Crystal record: W4Pd5Pt3 (C2)

W4Pd5Pt3 was derived from MoPt2 (Immm) by replacing 62.5% of the Pt by Pd in an ordered pattern, then replacing Mo by W.

Method
VASP relaxed the cell in r2SCAN, with PBE PAW potentials (Pd, W_sv, Pt), a 500 eV cutoff, Gaussian smearing of 0.1 eV. A copy was also relaxed with PBEsol (VASP), the machine-learned potential PET-OMat-S and SOGGA (VASP).

Computing times, on virtual CPUs of a shared Intel Xeon server
Method | k-points | One run
r2SCAN (VASP) | 7×6×6 | not given
r2SCAN (GPAW) | 7×6×6 | 9.3 min on 8 CPUs
PBEsol (VASP) | 7×6×6 | not given
SOGGA (VASP) | 7×6×6 | not given
LAK (VASP) | 7×6×6 | not given
PET-OMat-S | n/a | under 1 s on 1 CPU
One run is the wall time to compute the 12-atom cell from scratch, at fixed geometry with those k-points, plus any analysis of its bands, orbitals and charges, which differs between methods.

SOGGA is a GGA for solids, which keeps the gradient expansion to second order. The density of states is a broadened average over interpolated bands, and can be 20% or more from the value at the Fermi level itself.

Structure
The crystal is monoclinic (C2). Its primitive cell in extended XYZ format, in Å:
12
Lattice="-2.771 3.9413 0 4.156 1.9703 -4.1266 -4.156 -1.9703 -4.1266" pbc="T T T"
W -2.779 3.933 -8.225
W 1.385 1.97 -4.146
W -1.377 1.979 -4.099
W -4.156 1.971 -4.175
Pt -1.386 1.957 -1.336
Pt 0 0.014 -5.463
Pt 0 3.941 -2.793
Pd 0 3.941 -5.513
Pd -2.771 0 -5.487
Pd -2.778 3.934 -2.75
Pd -2.771 0 -2.783
Pd -1.379 1.978 -6.877

Properties
Formation energy (eV/atom): r2SCAN gives −0.179, PBEsol gives −0.234, PET-OMat-S gives −0.206, SOGGA gives −0.240
Volume per atom (Å³): r2SCAN gives 15.02, PBEsol gives 14.74, PET-OMat-S gives 15.27, SOGGA gives 14.60
Bulk modulus (GPa): PET-OMat-S gives 241
Density of states within 0.4 eV of E_F (states/eV per atom): r2SCAN gives 0.51, PBEsol gives 0.53, SOGGA gives 0.52

It has no band gap in r2SCAN, and the states at the Fermi level are mainly W d and Pd d.

Stability
At 0 K, PET-OMat-S finds no imaginary vibration in a supercell of 24 atoms.